Relaxed structures: Ba2BiNbO6

Hydrostatic pressure was applied to Ba2BiNbO6. The atoms and the lattice relaxed at each pressure.

Ba2BiNbO6 (P4/mmm), unstable to distortion according to a learned potential, relaxed in r2SCAN:
{"group": "P4/mmm", "cell": {"a": 4.292, "c": 8.579}, "sites": [["Ba", "2h", 0.5, 0.5, 0.2478], ["Bi", "1b", 0, 0, 0.5], ["Nb", "1a", 0, 0, 0], ["O", "2e", 0, 0.5, 0.5], ["O", "2f", 0, 0.5, 0], ["O", "2g", 0, 0, 0.2237]]}

Ba2BiNbO6 (P4/mmm), unstable to distortion according to a learned potential, relaxed in r2SCAN+D3(BJ)-ATM:
{"group": "P4/mmm", "cell": {"a": 4.282, "c": 8.557}, "sites": [["Ba", "2h", 0.5, 0.5, 0.248], ["Bi", "1b", 0, 0, 0.5], ["Nb", "1a", 0, 0, 0], ["O", "2e", 0, 0.5, 0.5], ["O", "2f", 0, 0.5, 0], ["O", "2g", 0, 0, 0.2241]]}

Ba2BiNbO6 (P4/mmm), at 2.5 GPa, relaxed in r2SCAN:
{"group": "P4/mmm", "cell": {"a": 4.267, "c": 8.522}, "sites": [["Ba", "2h", 0.5, 0.5, 0.2483], ["Bi", "1b", 0, 0, 0.5], ["Nb", "1a", 0, 0, 0], ["O", "2e", 0, 0.5, 0.5], ["O", "2f", 0, 0.5, 0], ["O", "2g", 0, 0, 0.2247]]}

Ba2BiNbO6 (P4/mmm), at 2.5 GPa, relaxed in PBEsol:
{"group": "P4/mmm", "cell": {"a": 4.246, "c": 8.474}, "sites": [["Ba", "2h", 0.5, 0.5, 0.2475], ["Bi", "1b", 0, 0, 0.5], ["Nb", "1a", 0, 0, 0], ["O", "2e", 0, 0.5, 0.5], ["O", "2f", 0, 0.5, 0], ["O", "2g", 0, 0, 0.2254]]}

Ba2BiNbO6 (P4/mmm), at 2.5 GPa, relaxed in r2SCAN+D3(BJ)-ATM:
{"group": "P4/mmm", "cell": {"a": 4.258, "c": 8.499}, "sites": [["Ba", "2h", 0.5, 0.5, 0.2481], ["Bi", "1b", 0, 0, 0.5], ["Nb", "1a", 0, 0, 0], ["O", "2e", 0, 0.5, 0.5], ["O", "2f", 0, 0.5, 0], ["O", "2g", 0, 0, 0.2252]]}

Ba2BiNbO6 (P4/mmm), at 5 GPa, relaxed in r2SCAN:
{"group": "P4/mmm", "cell": {"a": 4.244, "c": 8.467}, "sites": [["Ba", "2h", 0.5, 0.5, 0.2481], ["Bi", "1b", 0, 0, 0.5], ["Nb", "1a", 0, 0, 0], ["O", "2e", 0, 0.5, 0.5], ["O", "2f", 0, 0.5, 0], ["O", "2g", 0, 0, 0.2258]]}

Ba2BiNbO6 (P4/mmm), at 5 GPa, relaxed in PBEsol:
{"group": "P4/mmm", "cell": {"a": 4.222, "c": 8.419}, "sites": [["Ba", "2h", 0.5, 0.5, 0.2471], ["Bi", "1b", 0, 0, 0.5], ["Nb", "1a", 0, 0, 0], ["O", "2e", 0, 0.5, 0.5], ["O", "2f", 0, 0.5, 0], ["O", "2g", 0, 0, 0.2264]]}

Ba2BiNbO6 (P4/mmm), at 5 GPa, relaxed in r2SCAN+D3(BJ)-ATM:
{"group": "P4/mmm", "cell": {"a": 4.234, "c": 8.446}, "sites": [["Ba", "2h", 0.5, 0.5, 0.2478], ["Bi", "1b", 0, 0, 0.5], ["Nb", "1a", 0, 0, 0], ["O", "2e", 0, 0.5, 0.5], ["O", "2f", 0, 0.5, 0], ["O", "2g", 0, 0, 0.2262]]}

Ba2BiNbO6 (P4/mmm), at 7.5 GPa, relaxed in r2SCAN:
{"group": "P4/mmm", "cell": {"a": 4.221, "c": 8.417}, "sites": [["Ba", "2h", 0.5, 0.5, 0.2476], ["Bi", "1b", 0, 0, 0.5], ["Nb", "1a", 0, 0, 0], ["O", "2e", 0, 0.5, 0.5], ["O", "2f", 0, 0.5, 0], ["O", "2g", 0, 0, 0.2268]]}

Ba2BiNbO6 (P4/mmm), at 7.5 GPa, relaxed in PBEsol:
{"group": "P4/mmm", "cell": {"a": 4.199, "c": 8.37}, "sites": [["Ba", "2h", 0.5, 0.5, 0.2466], ["Bi", "1b", 0, 0, 0.5], ["Nb", "1a", 0, 0, 0], ["O", "2e", 0, 0.5, 0.5], ["O", "2f", 0, 0.5, 0], ["O", "2g", 0, 0, 0.2274]]}

Ba2BiNbO6 (P4/mmm), at 7.5 GPa, relaxed in r2SCAN+D3(BJ)-ATM:
{"group": "P4/mmm", "cell": {"a": 4.212, "c": 8.397}, "sites": [["Ba", "2h", 0.5, 0.5, 0.2474], ["Bi", "1b", 0, 0, 0.5], ["Nb", "1a", 0, 0, 0], ["O", "2e", 0, 0.5, 0.5], ["O", "2f", 0, 0.5, 0], ["O", "2g", 0, 0, 0.2272]]}

Ba2BiNbO6 (P4/mmm), at 10 GPa, relaxed in r2SCAN:
{"group": "P4/mmm", "cell": {"a": 4.2, "c": 8.371}, "sites": [["Ba", "2h", 0.5, 0.5, 0.2472], ["Bi", "1b", 0, 0, 0.5], ["Nb", "1a", 0, 0, 0], ["O", "2e", 0, 0.5, 0.5], ["O", "2f", 0, 0.5, 0], ["O", "2g", 0, 0, 0.2277]]}

Ba2BiNbO6 (P4/mmm), at 10 GPa, relaxed in PBEsol:
{"group": "P4/mmm", "cell": {"a": 4.178, "c": 8.324}, "sites": [["Ba", "2h", 0.5, 0.5, 0.2461], ["Bi", "1b", 0, 0, 0.5], ["Nb", "1a", 0, 0, 0], ["O", "2e", 0, 0.5, 0.5], ["O", "2f", 0, 0.5, 0], ["O", "2g", 0, 0, 0.2282]]}

Ba2BiNbO6 (P4/mmm), at 10 GPa, relaxed in r2SCAN+D3(BJ)-ATM:
{"group": "P4/mmm", "cell": {"a": 4.192, "c": 8.352}, "sites": [["Ba", "2h", 0.5, 0.5, 0.247], ["Bi", "1b", 0, 0, 0.5], ["Nb", "1a", 0, 0, 0], ["O", "2e", 0, 0.5, 0.5], ["O", "2f", 0, 0.5, 0], ["O", "2g", 0, 0, 0.228]]}
